Relaxed structures: Al2BPAs2

In Al2BPAs2, one Al atom in 8 (next to 3 As and 1 P) was replaced by Zn or Cd. All runs used one cell of 24 atoms, in which the atoms and the lattice relaxed.

Al2BPAs2 (P3m1), relaxed in LDA (CP2K):
{"group": "P3m1", "cell": {"a": 3.711, "c": 9.315}, "sites": [["Al", "1a", 0, 0, 0.6571], ["Al", "1b", "1/3", "2/3", 0.0189], ["As", "1a", 0, 0, 0.9155], ["As", "1c", "2/3", "1/3", 0.5543], ["B", "1c", "2/3", "1/3", 0.3334], ["P", "1b", "1/3", "2/3", 0.2709]]}

Zn substituting for Al (next to 3 As and 1 P) in Al2BPAs2 (P3m1), 1 in 8, relaxed in r2SCAN (our DFT code):
{"group": "P3m1", "cell": {"a": 7.436, "c": 9.486}, "sites": [["Al", "1b", "1/3", "2/3", 0.659], ["Al", "3d", 0.3342, 0.1671, 0.6581], ["Al", "3d", 0.5015, 0.0029, 0.0191], ["As", "1b", "1/3", "2/3", 0.9149], ["As", "1c", "2/3", "1/3", 0.5511], ["As", "3d", 0.167, 0.3339, 0.5535], ["As", "3d", 0.3284, 0.1642, 0.9122], ["B", "1c", "2/3", "1/3", 0.3322], ["B", "3d", 0.1648, 0.3296, 0.3346], ["P", "1a", 0, 0, 0.2716], ["P", "3d", 0.5006, 0.0012, 0.2694], ["Zn", "1a", 0, 0, 0.0302]]}

Zn substituting for Al (next to 3 As and 1 P) in Al2BPAs2 (P3m1), 1 in 8, relaxed in PBEsol (our DFT code):
{"group": "P3m1", "cell": {"a": 7.381, "c": 9.504}, "sites": [["Al", "1b", "1/3", "2/3", 0.6601], ["Al", "3d", 0.3342, 0.1671, 0.6585], ["Al", "3d", 0.5022, 0.0044, 0.0205], ["As", "1b", "1/3", "2/3", 0.9151], ["As", "1c", "2/3", "1/3", 0.5491], ["As", "3d", 0.1671, 0.3342, 0.5512], ["As", "3d", 0.3253, 0.1627, 0.912], ["B", "1c", "2/3", "1/3", 0.3313], ["B", "3d", 0.1651, 0.3302, 0.3334], ["P", "1a", 0, 0, 0.2728], ["P", "3d", 0.5006, 0.0011, 0.2705], ["Zn", "1a", 0, 0, 0.0333]]}

Zn substituting for Al (next to 3 As and 1 P) in Al2BPAs2 (P3m1), 1 in 8, relaxed in LDA (CP2K):
{"group": "P3m1", "cell": {"a": 7.333, "c": 9.422}, "sites": [["Al", "1b", "1/3", "2/3", 0.6597], ["Al", "3d", 0.3342, 0.1671, 0.658], ["Al", "3d", 0.502, 0.0039, 0.0201], ["As", "1b", "1/3", "2/3", 0.9152], ["As", "1c", "2/3", "1/3", 0.55], ["As", "3d", 0.1671, 0.3343, 0.5523], ["As", "3d", 0.3263, 0.1632, 0.9118], ["B", "1c", "2/3", "1/3", 0.3314], ["B", "3d", 0.1652, 0.3304, 0.3336], ["P", "1a", 0, 0, 0.2731], ["P", "3d", 0.5005, 0.001, 0.2703], ["Zn", "1a", 0, 0, 0.033]]}

Cd substituting for Al (next to 3 As and 1 P) in Al2BPAs2 (P3m1), 1 in 8, relaxed in r2SCAN (our DFT code):
{"group": "P3m1", "cell": {"a": 7.48, "c": 9.578}, "sites": [["Al", "1b", "1/3", "2/3", 0.6628], ["Al", "3d", 0.3367, 0.1684, 0.6529], ["Al", "3d", 0.5005, 0.001, 0.02], ["As", "1b", "1/3", "2/3", 0.9174], ["As", "1c", "2/3", "1/3", 0.5459], ["As", "3d", 0.1684, 0.3369, 0.5562], ["As", "3d", 0.3467, 0.1733, 0.9046], ["B", "1c", "2/3", "1/3", 0.3301], ["B", "3d", 0.1649, 0.3298, 0.3391], ["Cd", "1a", 0, 0, 0.0308], ["P", "1a", 0, 0, 0.2849], ["P", "3d", 0.501, 0.002, 0.2698]]}

Cd substituting for Al (next to 3 As and 1 P) in Al2BPAs2 (P3m1), 1 in 8, relaxed in PBEsol (our DFT code):
{"group": "P3m1", "cell": {"a": 7.421, "c": 9.593}, "sites": [["Al", "1b", "1/3", "2/3", 0.6638], ["Al", "3d", 0.3367, 0.1684, 0.6535], ["Al", "3d", 0.5009, 0.0019, 0.0217], ["As", "1b", "1/3", "2/3", 0.9173], ["As", "1c", "2/3", "1/3", 0.544], ["As", "3d", 0.1686, 0.3372, 0.5538], ["As", "3d", 0.3442, 0.1721, 0.9046], ["B", "1c", "2/3", "1/3", 0.3293], ["B", "3d", 0.1653, 0.3306, 0.3377], ["Cd", "1a", 0, 0, 0.0332], ["P", "1a", 0, 0, 0.2853], ["P", "3d", 0.5008, 0.0016, 0.271]]}

Cd substituting for Al (next to 3 As and 1 P) in Al2BPAs2 (P3m1), 1 in 8, relaxed in LDA (CP2K):
{"group": "P3m1", "cell": {"a": 7.375, "c": 9.508}, "sites": [["Al", "1b", "1/3", "2/3", 0.6631], ["Al", "3d", 0.3368, 0.1684, 0.6531], ["Al", "3d", 0.5004, 0.0009, 0.0216], ["As", "1b", "1/3", "2/3", 0.9171], ["As", "1c", "2/3", "1/3", 0.5449], ["As", "3d", 0.1685, 0.337, 0.5549], ["As", "3d", 0.3465, 0.1733, 0.9047], ["B", "1c", "2/3", "1/3", 0.3294], ["B", "3d", 0.1654, 0.3307, 0.3378], ["Cd", "1a", 0, 0, 0.0312], ["P", "1a", 0, 0, 0.2852], ["P", "3d", 0.5007, 0.0014, 0.271]]}
